Relaxed structures: Gd2CuS4

In Gd2CuS4, every Gd atom was replaced by Y, Ce or Lu. Each began in the structure of Gd2CuS4, and the atoms and the lattice relaxed within its symmetry.

Ce2CuS4 (I4/mmm), held on the lattice of Gd2CuS4, spin-polarized, relaxed in PBEsol (VASP):
{"group": "I4/mmm", "cell": {"a": 4.334, "c": 14.654}, "sites": [["Ce", "4e", 0, 0, 0.3681], ["Cu", "2a", 0, 0, 0], ["S", "4c", 0, 0.5, 0], ["S", "4e", 0, 0, 0.1826]]}
